Relaxed structures from a DFT study of interstitial N in Y2O3 (Ia-3)

They can include metastable forms and reference structures, such as a clean host or a free molecule. Learned potentials proposed many of the starting structures, and made any amorphous part.

A periodic cell (NO48Y32, charge +1, atomic moments summing to 1.6 μB), relaxed in r2SCAN:
81
Lattice="0 0 -10.6087 0 10.6087 0 10.6087 0 0" pbc="T T T"
Y 7.987 2.314 -10.607
O 3.845 1.425 -9.633
O 6.814 3.933 -9.577
O 1.503 6.687 -9.567
O 9.13 9.226 -9.586
O 9.592 1.479 -9.236
O 1.057 3.806 -9.228
O 6.368 6.796 -9.249
O 4.25 9.158 -9.192
O 6.701 1.048 -9.115
O 3.942 4.284 -9.115
O 9.24 6.344 -9.119
O 1.378 9.577 -9.147
Y 5.333 2.674 -8.33
Y 0.001 7.953 -8.313
Y 2.939 0.147 -8.137
Y 2.309 5.302 -7.968
Y 7.637 5.291 -7.971
Y 8.322 10.606 -7.984
Y 5.378 7.91 -7.689
Y 0.009 2.644 -7.619
O 1.39 1.043 -6.817
O 9.238 4.252 -6.813
O 3.91 6.43 -6.79
O 6.643 9.569 -6.817
O 4.279 1.447 -6.721
O 6.349 3.796 -6.685
O 0.996 6.753 -6.685
O 9.552 9.11 -6.696
O 9.102 1.375 -6.353
O 6.809 6.678 -6.379
N 3.681 9.262 -6.411
O 1.507 3.923 -6.343
Y 5.55 0.224 -5.282
Y 2.683 2.305 -5.309
Y 7.993 3.035 -5.306
Y 5.313 5.308 -5.308
Y 10.574 5.267 -5.311
Y 7.96 8.295 -5.304
Y 10.604 10.598 -5.314
Y 2.512 7.404 -5.196
O 3.844 9.313 -5.147
O 3.826 3.934 -4.267
O 9.102 6.676 -4.265
O 1.424 9.155 -4.288
O 6.913 1.454 -4.184
O 1.084 1.467 -3.945
O 9.581 3.799 -3.924
O 4.249 6.746 -3.903
O 6.399 9.18 -3.931
O 4.012 1.11 -3.806
O 6.695 4.299 -3.828
O 1.332 6.27 -3.765
O 9.237 9.569 -3.812
Y 5.343 2.702 -2.957
Y 10.576 7.957 -2.984
Y 2.351 10.585 -2.697
Y 3.019 5.282 -2.622
Y 8.312 5.299 -2.644
Y 7.656 10.606 -2.612
Y 0.028 2.639 -2.319
Y 5.318 7.971 -2.345
O 9.264 1.049 -1.49
O 1.388 4.25 -1.489
O 6.692 6.358 -1.509
O 3.95 9.565 -1.496
O 6.375 1.502 -1.361
O 4.277 3.828 -1.37
O 9.572 6.789 -1.372
O 1.071 9.11 -1.406
O 1.537 1.361 -1.07
O 9.14 3.92 -1.047
O 3.832 6.693 -1.039
O 6.812 9.225 -1.039
Y 5.341 0.002 -0.02
Y 2.652 3.019 -0.022
Y 0.009 5.301 -0.002
Y 5.321 5.313 -0.018
Y 7.98 7.607 -0.018
Y 2.665 8.299 -0.014
Y 0.016 10.601 -0.035

A periodic cell (NO48Y32, atomic moments summing to 0.7 μB), relaxed in r2SCAN:
81
Lattice="0 0 -10.6087 0 10.6087 0 10.6087 0 0" pbc="T T T"
Y 5.337 0.006 -10.599
Y 2.696 8.304 -10.604
O 3.833 1.379 -9.588
O 6.843 3.969 -9.58
O 1.512 6.695 -9.578
O 9.171 9.266 -9.603
N 6.45 7.092 -9.309
O 9.592 1.513 -9.246
O 1.049 3.828 -9.248
O 3.911 4.195 -9.159
O 9.229 6.38 -9.153
O 4.269 9.161 -9.2
O 6.71 1.075 -9.13
O 1.408 9.582 -9.125
O 5.346 6.416 -8.915
Y 5.316 2.68 -8.319
Y 0.022 7.976 -8.321
Y 3.003 0.045 -7.971
Y 8.321 0.015 -7.977
Y 2.36 5.326 -7.979
Y 7.643 5.321 -7.946
Y 0.013 2.678 -7.632
Y 5.256 8.076 -7.485
O 1.384 1.079 -6.812
O 9.231 4.3 -6.829
O 6.711 9.657 -6.757
O 4.272 1.541 -6.693
O 6.367 3.842 -6.696
O 3.872 6.368 -6.696
O 1.043 6.822 -6.703
O 9.583 9.142 -6.704
O 9.13 1.408 -6.367
O 1.505 3.954 -6.373
O 6.803 6.726 -6.361
O 3.792 9.303 -6.306
Y 0.016 0.032 -5.32
Y 5.322 0.062 -5.296
Y 2.66 2.342 -5.318
Y 7.969 3.018 -5.323
Y 0.022 5.336 -5.338
Y 5.309 5.336 -5.31
Y 2.644 7.632 -5.294
Y 7.977 8.342 -5.314
O 6.817 1.415 -4.268
O 3.825 3.952 -4.275
O 9.141 6.711 -4.294
O 1.496 9.267 -4.262
O 9.593 3.825 -3.964
O 1.061 1.514 -3.944
O 4.271 6.827 -3.922
O 6.359 9.153 -3.942
O 3.938 1.079 -3.815
O 6.704 4.279 -3.822
O 1.387 6.368 -3.831
O 9.245 9.597 -3.822
Y 5.322 2.67 -3.018
Y 0.029 7.99 -3.025
Y 2.332 0.018 -2.658
Y 7.632 0.037 -2.668
Y 2.997 5.327 -2.675
Y 8.343 5.317 -2.698
Y 0.02 2.668 -2.329
Y 5.329 7.982 -2.33
O 6.741 6.385 -1.572
O 9.254 1.065 -1.505
O 1.391 4.276 -1.509
O 3.954 9.58 -1.489
O 6.365 1.525 -1.383
O 4.253 3.802 -1.422
O 9.642 6.795 -1.429
O 1.077 9.124 -1.384
O 1.51 1.392 -1.071
O 9.134 3.943 -1.071
O 3.852 6.681 -1.074
O 6.837 9.266 -1.081
Y 5.356 5.226 -0.151
Y 8.075 7.678 -0.123
Y 0.043 0.025 -0.011
Y 7.989 2.326 -0.012
Y 2.661 3.001 -0.01
Y 0.025 5.308 -0.013

A periodic cell (NO48Y32, charge -1), relaxed in r2SCAN:
81
Lattice="0 0 -10.6087 0 10.6087 0 10.6087 0 0" pbc="T T T"
Y 2.639 2.977 -10.597
Y 5.322 5.273 -10.594
Y 7.94 7.596 -10.608
O 3.789 1.343 -9.571
O 6.809 3.892 -9.552
O 1.474 6.672 -9.593
O 9.089 9.231 -9.58
O 4.21 9.07 -9.271
O 9.521 1.511 -9.235
O 1.023 3.807 -9.237
O 6.348 6.775 -9.227
O 6.65 1.009 -9.149
O 3.918 4.234 -9.097
O 9.227 6.332 -9.125
O 1.356 9.546 -9.148
Y 5.291 2.618 -8.31
Y 10.599 7.949 -8.315
Y 2.284 5.308 -7.957
Y 7.611 5.289 -7.96
Y 2.966 10.565 -7.978
Y 8.268 10.598 -7.977
Y 10.583 2.661 -7.623
Y 5.258 7.929 -7.631
O 1.347 1.036 -6.838
O 9.217 4.263 -6.79
O 3.903 6.327 -6.796
O 6.64 9.554 -6.829
O 4.237 1.467 -6.701
O 6.346 3.774 -6.703
O 1.047 6.812 -6.712
O 9.527 9.105 -6.711
O 9.075 1.378 -6.381
O 1.473 3.914 -6.368
O 6.769 6.665 -6.379
O 3.788 9.208 -6.362
Y 10.568 0 -5.335
Y 2.627 2.29 -5.327
Y 7.943 2.982 -5.312
Y 5.289 5.269 -5.325
Y 10.603 5.317 -5.297
Y 7.91 8.294 -5.329
Y 5.268 10.58 -5.319
Y 2.636 7.594 -5.229
O 6.769 1.357 -4.283
O 3.821 3.865 -4.286
O 9.021 6.678 -4.287
O 1.431 9.277 -4.342
O 1.011 1.501 -3.948
O 9.539 3.789 -3.943
O 4.36 6.721 -3.942
O 6.312 9.105 -3.937
O 9.168 9.596 -3.86
O 3.892 1.013 -3.833
O 6.666 4.225 -3.816
N 1.31 6.261 -3.83
Y 5.287 2.612 -3.018
Y 10.531 7.97 -2.993
O 1.906 7.078 -2.751
Y 8.283 5.29 -2.671
Y 2.249 10.588 -2.681
Y 7.578 10.594 -2.668
Y 3.054 5.24 -2.612
Y 10.602 2.657 -2.318
Y 5.287 7.908 -2.309
O 9.203 1.046 -1.514
O 1.395 4.219 -1.467
O 6.69 6.312 -1.49
O 3.888 9.545 -1.535
O 6.319 1.46 -1.392
O 4.286 3.753 -1.355
O 9.523 6.789 -1.382
O 0.938 9.224 -1.382
O 1.48 1.387 -1.054
O 9.108 3.917 -1.052
O 6.776 9.204 -1.054
O 3.916 6.656 -0.952
Y 2.589 8.256 -0.112
Y 10.587 0.024 0.001
Y 7.933 2.291 -0.023
Y 0.008 5.305 -0.037
Y 5.261 10.569 -0.022

A periodic cell (NO48Y32, charge -3), relaxed in r2SCAN:
81
Lattice="0 0 -10.6087 0 10.6087 0 10.6087 0 0" pbc="T T T"
Y 5.264 0.018 -10.575
Y 10.546 0.075 -10.593
Y 2.622 3.054 -10.573
Y 0.006 5.379 -10.581
Y 2.624 8.335 -10.601
O 3.759 1.416 -9.523
O 1.491 6.756 -9.502
O 9.101 9.308 -9.533
O 6.823 3.958 -9.384
O 9.568 1.548 -9.204
O 1.039 3.88 -9.179
O 6.342 6.837 -9.194
O 4.198 9.14 -9.188
O 6.642 1.104 -9.118
O 3.906 4.285 -9.097
O 9.23 6.415 -9.071
O 1.343 9.635 -9.096
Y 5.281 2.724 -8.282
Y 10.575 8.02 -8.281
Y 8.274 0.086 -7.976
Y 2.963 0.051 -7.93
Y 2.308 5.353 -7.942
Y 7.59 5.385 -7.935
Y 10.586 2.705 -7.602
Y 5.289 8.003 -7.616
O 1.357 1.092 -6.763
O 9.22 4.315 -6.784
O 3.886 6.436 -6.805
O 6.655 9.636 -6.8
O 4.234 1.552 -6.66
O 6.297 3.875 -6.678
O 1.004 6.849 -6.658
O 9.54 9.182 -6.66
O 9.101 1.428 -6.341
O 1.489 3.978 -6.315
O 6.758 6.768 -6.331
O 3.784 9.298 -6.318
Y 5.282 0.086 -5.268
Y 10.572 0.062 -5.271
Y 7.931 3.073 -5.313
Y 10.559 5.349 -5.255
Y 5.271 5.375 -5.307
Y 2.612 7.676 -5.294
Y 7.929 8.349 -5.272
Y 2.662 2.36 -5.25
O 6.803 1.452 -4.253
O 3.812 3.992 -4.253
O 9.11 6.747 -4.289
O 1.457 9.284 -4.245
O 6.705 4.388 -4.024
O 1.032 1.538 -3.903
O 9.562 3.809 -3.912
O 4.198 6.873 -3.949
O 6.318 9.196 -3.929
O 3.892 1.066 -3.801
O 1.344 6.398 -3.801
O 9.206 9.612 -3.791
Y 10.551 7.971 -2.977
Y 5.427 2.829 -2.88
Y 7.554 0.032 -2.621
Y 2.291 0.053 -2.624
Y 2.965 5.359 -2.631
Y 8.131 5.232 -2.494
Y 10.598 2.72 -2.264
Y 5.273 8.001 -2.293
O 9.179 1.102 -1.504
O 6.747 3.844 -1.454
O 1.359 4.336 -1.478
N 6.676 6.569 -1.528
O 6.194 1.326 -1.413
O 4.065 3.819 -1.396
O 0.996 9.167 -1.362
O 3.855 9.624 -1.428
O 9.603 6.829 -1.342
O 3.738 6.721 -1.052
O 1.461 1.426 -1.017
O 6.781 9.33 -0.974
O 9.308 3.928 -0.902
Y 5.479 5.214 -0.196
Y 7.8 2.463 -0.132
Y 7.894 7.66 -0.027

A periodic cell (NO48Y32, charge +1, atomic moments summing to 1.5 μB), relaxed in r2SCAN:
81
Lattice="0 0 -10.6087 0 10.6087 0 10.6087 0 0" pbc="T T T"
Y 10.604 0.032 -10.593
Y 2.643 2.961 -10.59
Y 5.34 5.285 -10.571
Y 7.932 7.606 -10.599
O 3.803 1.352 -9.577
O 6.811 3.902 -9.561
O 1.487 6.673 -9.571
O 9.108 9.226 -9.583
O 1.031 3.812 -9.255
O 4.24 9.09 -9.252
O 9.538 1.503 -9.247
O 6.346 6.783 -9.221
O 6.67 1.026 -9.149
O 3.922 4.242 -9.101
O 9.236 6.323 -9.128
O 1.373 9.553 -9.127
Y 5.297 2.625 -8.309
Y 10.594 7.954 -8.324
Y 2.301 5.292 -7.971
Y 7.592 5.293 -7.982
Y 2.988 10.602 -7.99
Y 8.279 10.601 -7.988
Y 10.6 2.628 -7.653
Y 5.297 7.95 -7.643
O 9.182 4.215 -6.858
O 1.369 1.039 -6.832
O 3.916 6.356 -6.81
O 6.657 9.558 -6.827
O 4.244 1.478 -6.696
O 6.327 3.798 -6.691
O 1.039 6.801 -6.657
O 9.545 9.105 -6.712
O 9.101 1.371 -6.38
O 1.445 3.934 -6.352
O 3.787 9.224 -6.365
O 6.789 6.666 -6.348
Y 10.453 5.272 -5.472
Y 10.591 0.004 -5.363
Y 2.682 7.664 -5.371
Y 7.918 8.312 -5.353
Y 2.636 2.302 -5.326
Y 7.927 2.967 -5.32
Y 5.291 5.283 -5.326
Y 5.285 10.601 -5.325
O 6.765 1.367 -4.29
O 3.831 3.88 -4.259
O 9.159 6.734 -4.261
O 1.395 9.146 -4.249
O 1.036 1.464 -3.958
O 9.559 3.822 -3.979
O 4.172 6.757 -3.924
O 6.309 9.089 -3.949
O 9.13 9.678 -3.889
O 3.906 1.013 -3.833
O 6.673 4.255 -3.825
N 1.302 6.151 -3.768
Y 5.319 2.601 -3.026
Y 10.362 8.204 -2.905
Y 7.55 0.015 -2.658
Y 8.296 5.304 -2.67
Y 2.285 10.592 -2.667
O 1.455 6.676 -2.624
Y 3.212 5.154 -2.529
Y -0.001 2.635 -2.341
Y 5.287 7.934 -2.315
O 9.217 1.024 -1.518
O 1.439 4.202 -1.524
O 6.671 6.321 -1.506
O 3.897 9.536 -1.514
O 6.333 1.473 -1.391
O 9.498 6.828 -1.38
O 0.982 9.182 -1.364
O 4.337 3.735 -1.329
O 1.49 1.374 -1.063
O 9.135 3.928 -1.082
O 6.777 9.208 -1.065
O 3.875 6.647 -0.986
Y 0.019 5.316 -0.05
Y 7.952 2.305 -0.03
Y 2.63 8.281 -0.032
Y 5.285 10.588 -0.013

A periodic cell (NO48Y32, charge +1), relaxed in r2SCAN:
81
Lattice="0 0 -10.6087 0 10.6087 0 10.6087 0 0" pbc="T T T"
Y 10.598 0.016 -10.607
Y 2.642 2.962 -10.595
Y 5.329 5.279 -10.587
O 3.806 1.354 -9.583
O 6.808 3.903 -9.567
O 1.483 6.67 -9.569
O 9.106 9.221 -9.58
O 1.031 3.809 -9.251
O 4.235 9.091 -9.264
O 9.543 1.5 -9.246
O 6.347 6.778 -9.235
O 6.669 1.023 -9.149
O 3.921 4.24 -9.106
O 9.234 6.323 -9.13
O 1.367 9.546 -9.134
Y 5.303 2.627 -8.315
Y 10.593 7.952 -8.322
Y 2.302 5.291 -7.975
Y 7.594 5.296 -7.983
Y 2.982 10.605 -8.004
Y 8.284 10.604 -7.987
Y 5.304 7.95 -7.66
Y 10.601 2.637 -7.644
O 1.366 1.038 -6.838
O 9.209 4.26 -6.821
O 3.921 6.358 -6.824
O 6.658 9.561 -6.833
O 4.245 1.478 -6.706
O 6.341 3.796 -6.693
O 9.548 9.106 -6.71
O 1.044 6.8 -6.642
O 9.103 1.382 -6.376
O 1.455 3.933 -6.352
O 6.78 6.669 -6.367
O 3.797 9.23 -6.383
Y 10.589 0.006 -5.357
Y 10.5 5.285 -5.422
Y 2.695 7.681 -5.397
Y 7.911 8.306 -5.354
Y 5.294 0.001 -5.329
Y 2.638 2.293 -5.329
Y 7.939 2.982 -5.315
Y 5.291 5.286 -5.335
O 6.781 1.368 -4.294
O 3.839 3.876 -4.288
O 9.09 6.705 -4.268
O 1.435 9.165 -4.265
O 1.032 1.465 -3.956
O 9.586 3.836 -3.958
O 6.306 9.092 -3.956
O 4.153 6.771 -3.934
O 9.149 9.645 -3.885
O 3.912 1.015 -3.838
O 6.673 4.251 -3.833
N 1.297 6.34 -3.641
Y 5.319 2.603 -3.029
Y 10.415 8.121 -2.965
Y 7.563 0.001 -2.664
Y 8.279 5.296 -2.663
Y 2.287 10.595 -2.668
Y 3.16 5.158 -2.572
O 1.436 6.605 -2.399
Y 10.599 2.622 -2.331
Y 5.284 7.936 -2.32
O 9.211 1.02 -1.516
O 1.413 4.187 -1.524
O 6.665 6.323 -1.508
O 3.898 9.537 -1.518
O 6.334 1.468 -1.398
O 4.313 3.739 -1.351
O 9.497 6.811 -1.388
O 0.987 9.181 -1.386
O 1.487 1.372 -1.059
O 9.124 3.918 -1.071
O 6.776 9.204 -1.069
O 3.871 6.65 -1.005
Y 7.947 2.296 -0.028
Y 0.004 5.304 -0.036
Y 7.933 7.606 0.001
Y 2.622 8.277 -0.043
Y 5.287 10.585 -0.022

A periodic cell (NO48Y32, charge -2, atomic moments summing to 0.8 μB), relaxed in r2SCAN:
81
Lattice="0 0 -10.6087 0 10.6087 0 10.6087 0 0" pbc="T T T"
Y 5.274 0.015 -10.573
Y 10.541 0.08 -10.595
Y 2.613 3.034 -10.571
Y 0.018 5.368 -10.579
Y 7.946 7.655 -10.576
Y 2.614 8.34 -10.595
O 3.772 1.403 -9.533
O 1.493 6.751 -9.507
O 9.088 9.294 -9.541
O 6.807 3.961 -9.372
O 9.55 1.558 -9.216
O 1.04 3.879 -9.181
O 6.343 6.832 -9.211
O 4.205 9.142 -9.198
O 6.644 1.098 -9.124
O 3.913 4.289 -9.104
O 9.227 6.415 -9.074
O 1.337 9.633 -9.097
Y 5.282 2.707 -8.276
Y 10.586 8.02 -8.272
Y 8.272 0.09 -7.97
Y 2.962 0.048 -7.928
Y 2.308 5.35 -7.936
Y 7.593 5.374 -7.918
Y 10.587 2.7 -7.604
Y 5.287 8.011 -7.611
O 1.358 1.093 -6.766
O 9.222 4.312 -6.781
O 3.891 6.435 -6.808
O 6.657 9.638 -6.797
O 4.23 1.549 -6.66
O 6.298 3.865 -6.672
O 1.007 6.846 -6.661
O 9.541 9.178 -6.664
O 9.102 1.425 -6.342
O 1.492 3.978 -6.313
O 6.758 6.766 -6.337
O 3.789 9.295 -6.318
Y 5.283 0.096 -5.266
Y 10.577 0.059 -5.279
Y 7.93 3.064 -5.316
Y 5.273 5.368 -5.313
Y 10.57 5.351 -5.267
Y 2.61 7.673 -5.301
Y 7.929 8.348 -5.279
Y 2.665 2.362 -5.248
O 9.103 6.736 -4.27
O 6.805 1.456 -4.234
O 3.827 3.99 -4.237
O 1.459 9.28 -4.245
O 6.724 4.402 -4.021
O 1.031 1.538 -3.908
O 9.566 3.817 -3.908
O 4.194 6.867 -3.943
O 6.306 9.192 -3.934
O 3.903 1.08 -3.787
O 1.341 6.398 -3.799
O 9.2 9.609 -3.795
Y 10.558 7.981 -2.978
Y 5.436 2.858 -2.864
Y 7.56 0.027 -2.626
Y 2.286 0.062 -2.634
Y 2.952 5.345 -2.632
Y 8.234 5.214 -2.549
Y 10.606 2.702 -2.268
Y 5.192 8.042 -2.339
N 6.668 6.548 -1.567
O 9.175 1.101 -1.504
O 1.355 4.327 -1.475
O 6.24 1.358 -1.389
O 4.056 3.82 -1.374
O 6.715 3.995 -1.438
O 0.995 9.166 -1.36
O 3.855 9.626 -1.441
O 9.576 6.825 -1.344
O 3.752 6.721 -1.052
O 1.456 1.417 -1.017
O 6.757 9.228 -1.023
O 9.306 3.933 -0.931
Y 7.799 2.497 -0.131
Y 5.404 5.215 -0.104

A periodic cell (NO48Y32, atomic moments summing to 0.8 μB), relaxed in r2SCAN:
81
Lattice="0 0 -10.6087 0 10.6087 0 10.6087 0 0" pbc="T T T"
Y 2.639 2.967 -10.603
Y 5.325 5.282 -10.587
O 3.801 1.35 -9.576
O 6.81 3.9 -9.554
O 1.484 6.674 -9.576
O 9.101 9.221 -9.573
O 1.026 3.814 -9.252
O 4.228 9.089 -9.267
O 9.532 1.502 -9.241
O 6.354 6.78 -9.232
O 6.662 1.02 -9.146
O 3.919 4.234 -9.102
O 9.237 6.328 -9.137
O 1.363 9.544 -9.137
Y 5.299 2.626 -8.309
Y 10.596 7.949 -8.318
Y 2.293 5.293 -7.973
Y 7.608 5.294 -7.974
Y 2.975 10.588 -7.993
Y 8.279 10.602 -7.982
Y 5.285 7.939 -7.652
Y 10.591 2.649 -7.64
O 1.359 1.041 -6.839
O 9.212 4.259 -6.804
O 3.912 6.346 -6.814
O 6.646 9.558 -6.832
O 4.24 1.472 -6.703
O 6.341 3.796 -6.695
O 1.04 6.793 -6.662
O 9.54 9.105 -6.709
O 9.097 1.377 -6.376
O 1.462 3.923 -6.367
O 6.774 6.673 -6.375
O 3.785 9.211 -6.37
Y 10.539 5.288 -5.354
Y 10.588 -0.001 -5.348
Y 2.634 2.299 -5.327
Y 7.937 2.979 -5.317
Y 5.293 5.286 -5.329
Y 2.67 7.635 -5.343
Y 7.91 8.306 -5.339
Y 5.278 10.596 -5.323
O 6.773 1.363 -4.289
O 3.84 3.873 -4.295
O 9.04 6.692 -4.283
O 1.445 9.203 -4.283
O 1.025 1.479 -3.956
O 9.549 3.809 -3.952
O 4.231 6.77 -3.934
O 6.31 9.104 -3.946
O 9.161 9.636 -3.876
O 3.904 1.016 -3.837
O 6.667 4.241 -3.827
N 1.297 6.275 -3.731
Y 5.304 2.607 -3.027
Y 10.462 8.053 -2.993
Y 8.275 5.299 -2.667
Y 2.269 10.595 -2.67
Y 7.576 10.607 -2.665
Y 3.121 5.196 -2.591
O 1.583 6.754 -2.496
Y 10.607 2.642 -2.329
Y 5.293 7.927 -2.308
O 9.21 1.039 -1.512
O 1.412 4.187 -1.502
O 6.673 6.318 -1.497
O 3.894 9.54 -1.525
O 6.333 1.47 -1.396
O 4.305 3.748 -1.353
O 9.499 6.806 -1.396
O 0.967 9.201 -1.385
O 1.482 1.373 -1.053
O 9.122 3.923 -1.067
O 6.779 9.211 -1.061
O 3.901 6.659 -0.977
Y 0.023 5.321 -0.067
Y 2.612 8.27 -0.07
Y 10.594 0.012 -0.003
Y 7.946 2.301 -0.023
Y 7.942 7.601 -0.006
Y 5.279 10.585 -0.021

A periodic cell (NO48Y32, charge +2, atomic moments summing to 0.8 μB), relaxed in r2SCAN:
81
Lattice="0 0 -10.6087 0 10.6087 0 10.6087 0 0" pbc="T T T"
Y 2.637 2.97 -10.605
Y 10.596 5.291 -10.607
O 3.844 1.291 -9.576
O 6.818 4.003 -9.561
O 1.472 6.664 -9.584
O 9.19 9.262 -9.593
N 5.897 8.297 -9.507
O 4.601 8.727 -9.358
O 5.982 6.949 -9.273
O 9.591 1.503 -9.233
O 1.043 3.807 -9.232
O 6.703 1.064 -9.15
O 3.938 4.237 -9.144
O 9.132 6.414 -9.146
O 1.527 9.523 -9.149
Y 5.322 2.657 -8.304
Y 0.023 7.965 -8.316
Y 8.31 0.005 -7.969
Y 2.318 5.292 -7.963
Y 2.959 0.079 -7.907
Y 7.663 5.269 -7.911
Y 0.004 2.661 -7.614
Y 5.285 7.948 -7.222
O 1.393 1.058 -6.819
O 9.233 4.274 -6.819
O 6.697 9.6 -6.75
O 4.254 1.529 -6.683
O 6.369 3.804 -6.681
O 3.906 6.31 -6.73
O 1.04 6.792 -6.702
O 9.59 9.132 -6.71
O 9.126 1.387 -6.354
O 3.779 9.265 -6.36
O 1.492 3.931 -6.349
O 6.824 6.667 -6.343
Y 0.015 0.013 -5.316
Y 5.325 0.065 -5.281
Y 2.651 2.336 -5.29
Y 7.977 2.998 -5.298
Y 0.006 5.31 -5.311
Y 5.301 5.253 -5.269
Y 2.604 7.599 -5.284
Y 8.013 8.326 -5.296
O 6.8 1.41 -4.278
O 3.814 3.925 -4.252
O 9.126 6.691 -4.265
O 1.504 9.241 -4.269
O 6.352 9.127 -3.975
O 1.056 1.497 -3.935
O 9.576 3.823 -3.935
O 4.271 6.81 -3.945
O 3.939 1.051 -3.799
O 6.689 4.271 -3.791
O 1.378 6.348 -3.819
O 9.258 9.582 -3.841
Y 5.313 2.657 -3.012
Y 0.009 7.97 -3.026
Y 2.329 0.007 -2.662
Y 7.678 0.049 -2.713
Y 2.978 5.3 -2.669
Y 8.31 5.313 -2.658
Y 0.017 2.665 -2.322
Y 5.335 7.969 -2.343
O 9.266 1.061 -1.486
O 1.383 4.268 -1.477
O 6.387 1.545 -1.394
O 4.241 3.772 -1.395
O 6.709 6.383 -1.439
O 9.603 6.821 -1.396
O 1.049 9.107 -1.397
O 3.949 9.552 -1.449
O 6.884 9.295 -1.191
O 1.519 1.379 -1.064
O 9.124 3.944 -1.055
O 3.823 6.653 -1.076
Y 5.404 0.085 -0.116
Y 5.273 5.199 -0.112
Y 8.067 7.715 -0.116
Y 2.59 8.23 -0.103
Y 0.047 0.034 -0.005
Y 8.007 2.338 -0.002

A periodic cell (NO96Y64, charge -3), relaxed in r2SCAN:
161
Lattice="-10.6087 -10.6087 0 -10.6087 0 -10.6087 0 -10.6087 -10.6087" pbc="T T T"
O -12.077 -11.958 -20.164
O -14.84 -14.436 -19.817
O -17.293 -16.997 -19.731
Y -13.594 -15.893 -18.561
Y -12.908 -10.61 -18.58
Y -15.9 -13.277 -18.247
Y -10.601 -7.95 -18.225
O -17.288 -14.869 -17.406
O -14.527 -11.651 -17.418
O -9.228 -9.57 -17.411
O -16.964 -19.727 -17.287
O -11.647 -12.104 -17.293
O -14.889 -17.413 -17.236
O -19.708 -17.297 -16.967
O -12.08 -9.242 -16.986
O -14.431 -14.528 -16.927
Y -13.262 -18.212 -15.915
Y -15.912 -15.91 -15.914
Y -18.57 -13.603 -15.921
Y -13.264 -12.913 -15.923
Y -10.611 -10.604 -15.913
Y -7.954 -8.306 -15.917
Y -10.632 -5.308 -15.887
O -14.424 -19.819 -14.875
O -17.408 -17.295 -14.872
O -12.111 -14.54 -14.877
O -9.115 -11.987 -14.874
O -14.38 -9.233 -14.884
O -11.625 -6.851 -14.554
O -11.656 -17.406 -14.53
O -16.958 -14.417 -14.54
O -14.876 -12.121 -14.544
O -9.543 -9.133 -14.545
O -14.534 -16.945 -14.408
O -19.824 -14.879 -14.425
O -9.252 -14.863 -14.435
O -11.978 -11.672 -14.44
O -6.677 -9.567 -14.416
Y -15.911 -18.559 -13.613
Y -10.607 -13.262 -13.614
Y -18.209 -15.915 -13.267
Y -12.913 -15.915 -13.263
Y -13.621 -10.64 -13.262
Y -8.302 -10.611 -13.254
Y -3.002 -10.596 -13.263
Y -13.073 -5.43 -13.122
Y -10.609 -18.561 -12.915
Y -15.916 -13.274 -12.918
Y -5.305 -13.256 -12.935
Y -10.591 -7.946 -12.907
O -11.991 -20.16 -12.108
O -9.293 -16.935 -12.114
O -14.536 -14.895 -12.11
O -17.308 -11.694 -12.109
O -6.708 -11.602 -12.062
O -12 -9.577 -12.137
O -14.453 -6.819 -12.075
O -9.16 -6.348 -12.104
O -11.655 -14.418 -11.997
O -20.181 -12.096 -11.994
O -9.576 -12.106 -11.993
O -14.971 -9.371 -12.045
O -4.268 -9.074 -11.991
O -6.327 -6.799 -11.988
O -11.577 -3.827 -11.967
O -12.117 -17.286 -11.65
O -17.406 -14.544 -11.653
O -6.842 -14.541 -11.691
O -14.422 -12.065 -11.652
O -3.792 -11.864 -11.62
O -9.106 -9.233 -11.647
O -11.869 -6.739 -11.55
Y -13.383 -8.197 -10.757
Y -15.709 -5.443 -10.829
Y -13.295 -2.986 -10.659
Y -7.967 -18.223 -10.603
Y -15.912 -15.914 -10.614
Y -10.609 -15.908 -10.611
Y -13.257 -13.622 -10.611
Y -18.578 -12.92 -10.618
Y -7.94 -12.932 -10.623
Y -15.917 -10.656 -10.597
Y -10.635 -10.581 -10.609
Y -5.308 -10.596 -10.615
Y -2.653 -8.298 -10.616
Y -7.95 -7.609 -10.607
Y -10.576 -5.288 -10.609
O -9.124 -14.532 -9.563
O -12.108 -11.993 -9.575
O -17.421 -9.258 -9.566
O -6.806 -9.223 -9.554
O -3.805 -6.673 -9.593
O -9.076 -3.911 -9.536
O -14.372 -6.715 -9.38
O -9.589 -17.388 -9.231
O -14.874 -14.417 -9.243
O -16.989 -12.141 -9.22
O -6.346 -12.094 -9.228
O -11.636 -9.122 -9.226
O -1.036 -9.098 -9.243
O -9.519 -6.803 -9.209
O -11.984 -14.863 -9.115
O -9.234 -11.647 -9.114
O -14.554 -9.577 -9.143
O -3.919 -9.549 -9.112
O -6.671 -6.338 -9.121
O -11.956 -4.258 -9.097
O -9.23 -1.03 -9.129
Y -10.604 -13.253 -8.298
Y -5.302 -7.952 -8.315
Y -15.911 -7.944 -8.294
Y -10.614 -2.649 -8.313
Y -8.275 -15.921 -7.978
Y -18.222 -10.611 -7.961
Y -12.918 -10.578 -7.99
Y -7.613 -10.61 -7.952
Y -8.296 -5.305 -7.951
Y -2.998 -5.298 -7.966
Y -10.609 -7.964 -7.627
Y -5.3 -2.644 -7.617
O -14.537 -11.633 -6.814
O -9.224 -9.565 -6.791
O -4.261 -6.786 -6.759
O -11.976 -6.355 -6.783
O -1.369 -6.342 -6.824
O -6.694 -4.231 -6.837
O -9.56 -14.419 -6.687
O -11.652 -12.091 -6.688
O -6.336 -9.111 -6.689
O -9.58 -3.817 -6.685
O -3.808 -3.903 -6.387
O -6.795 -11.984 -6.348
O -12.106 -9.226 -6.343
O -9.107 -6.681 -6.331
O -6.794 -1.369 -6.345
Y -13.255 -12.928 -5.29
Y -15.903 -10.603 -5.312
Y -10.607 -10.611 -5.306
Y -5.303 -10.585 -5.284
Y -7.919 -8.297 -5.275
Y -2.647 -7.601 -5.335
Y -10.607 -5.31 -5.309
Y -5.31 -5.292 -5.331
Y -7.963 -2.991 -5.318
O -9.115 -11.988 -4.27
O -6.771 -6.666 -4.281
O -1.464 -3.915 -4.305
O -3.88 -6.29 -4.058
O -6.381 -3.794 -3.974
O -9.568 -9.108 -3.925
O -4.252 -1.451 -3.949
O -11.986 -11.64 -3.804
O -6.682 -9.583 -3.821
Y -10.636 -13.301 -2.998
Y -5.159 -7.844 -2.894
Y -8.286 -10.605 -2.662
Y -7.63 -5.3 -2.657
N -3.904 -4.069 -1.547
O -6.54 -6.838 -1.425
O -9.128 -9.233 -1.054
Y -10.613 -10.611 -0.014
